Relaxed structures: In3AlGa2P3As3

Biaxial strain was applied to In3AlGa2P3As3 in the (0001) plane. Positive strain is tensile. The atoms and the rest of the lattice relaxed, so that the only stress is the imposed one.

In3AlGa2P3As3 (P31m), relaxed in PBE:
{"group": "P31m", "cell": {"a": 7.127, "c": 13.655}, "sites": [["Al", "2b", "1/3", "2/3", 0.0043], ["As", "1a", 0, 0, 0.3215], ["As", "1a", 0, 0, 0.8209], ["As", "2b", "1/3", "2/3", 0.3213], ["As", "2b", "1/3", "2/3", 0.823], ["Ga", "1a", 0, 0, 0.0029], ["Ga", "1a", 0, 0, 0.5038], ["Ga", "2b", "1/3", "2/3", 0.5035], ["In", "3c", 0, 0.6655, 0.7452], ["In", "3c", 0, 0.6668, 0.2445], ["P", "3c", 0, 0.6656, 0.0552], ["P", "3c", 0, 0.6665, 0.5561]]}

In3AlGa2P3As3 (P31m), -1% biaxial strain in the (0001) plane, relaxed in PBE:
{"group": "P31m", "cell": {"a": 7.055, "c": 13.717}, "sites": [["Al", "2b", "1/3", "2/3", 0.0039], ["As", "1a", 0, 0, 0.3223], ["As", "1a", 0, 0, 0.8217], ["As", "2b", "1/3", "2/3", 0.3221], ["As", "2b", "1/3", "2/3", 0.8237], ["Ga", "1a", 0, 0, 0.0027], ["Ga", "1a", 0, 0, 0.5035], ["Ga", "2b", "1/3", "2/3", 0.5031], ["In", "3c", 0, 0.6656, 0.7444], ["In", "3c", 0, 0.6668, 0.2438], ["P", "3c", 0, 0.6658, 0.0556], ["P", "3c", 0, 0.6665, 0.5564]]}

In3AlGa2P3As3 (P31m), -0.5% biaxial strain in the (0001) plane, relaxed in PBE:
{"group": "P31m", "cell": {"a": 7.091, "c": 13.686}, "sites": [["Al", "2b", "1/3", "2/3", 0.0041], ["As", "1a", 0, 0, 0.3219], ["As", "1a", 0, 0, 0.8213], ["As", "2b", "1/3", "2/3", 0.3217], ["As", "2b", "1/3", "2/3", 0.8233], ["Ga", "1a", 0, 0, 0.0028], ["Ga", "1a", 0, 0, 0.5037], ["Ga", "2b", "1/3", "2/3", 0.5033], ["In", "3c", 0, 0.6656, 0.7448], ["In", "3c", 0, 0.6668, 0.2441], ["P", "3c", 0, 0.6657, 0.0554], ["P", "3c", 0, 0.6665, 0.5562]]}

In3AlGa2P3As3 (P31m), +0.5% biaxial strain in the (0001) plane, relaxed in PBE:
{"group": "P31m", "cell": {"a": 7.162, "c": 13.624}, "sites": [["Al", "2b", "1/3", "2/3", 0.0045], ["As", "1a", 0, 0, 0.3211], ["As", "1a", 0, 0, 0.8206], ["As", "2b", "1/3", "2/3", 0.321], ["As", "2b", "1/3", "2/3", 0.8227], ["Ga", "1a", 0, 0, 0.003], ["Ga", "1a", 0, 0, 0.5039], ["Ga", "2b", "1/3", "2/3", 0.5036], ["In", "3c", 0, 0.6655, 0.7456], ["In", "3c", 0, 0.6668, 0.2449], ["P", "3c", 0, 0.6655, 0.055], ["P", "3c", 0, 0.6665, 0.5559]]}

In3AlGa2P3As3 (P31m), +1% biaxial strain in the (0001) plane, relaxed in PBE:
{"group": "P31m", "cell": {"a": 7.198, "c": 13.594}, "sites": [["Al", "2b", "1/3", "2/3", 0.0046], ["As", "1a", 0, 0, 0.3207], ["As", "1a", 0, 0, 0.8202], ["As", "2b", "1/3", "2/3", 0.3206], ["As", "2b", "1/3", "2/3", 0.8223], ["Ga", "1a", 0, 0, 0.0031], ["Ga", "1a", 0, 0, 0.504], ["Ga", "2b", "1/3", "2/3", 0.5038], ["In", "3c", 0, 0.6655, 0.746], ["In", "3c", 0, 0.6668, 0.2452], ["P", "3c", 0, 0.6654, 0.0548], ["P", "3c", 0, 0.6665, 0.5558]]}

In3AlGa2P3As3 (P31m), +1% biaxial strain in the (0001) plane, other dimensions held, relaxed in PBE:
{"group": "P31m", "cell": {"a": 7.198, "c": 13.655}, "sites": [["Al", "2b", "1/3", "2/3", 0.0044], ["As", "1a", 0, 0, 0.3208], ["As", "1a", 0, 0, 0.8203], ["As", "2b", "1/3", "2/3", 0.3207], ["As", "2b", "1/3", "2/3", 0.8224], ["Ga", "1a", 0, 0, 0.0029], ["Ga", "1a", 0, 0, 0.5039], ["Ga", "2b", "1/3", "2/3", 0.5036], ["In", "3c", 0, 0.6655, 0.7458], ["In", "3c", 0, 0.6668, 0.2451], ["P", "3c", 0, 0.6653, 0.055], ["P", "3c", 0, 0.6665, 0.556]]}
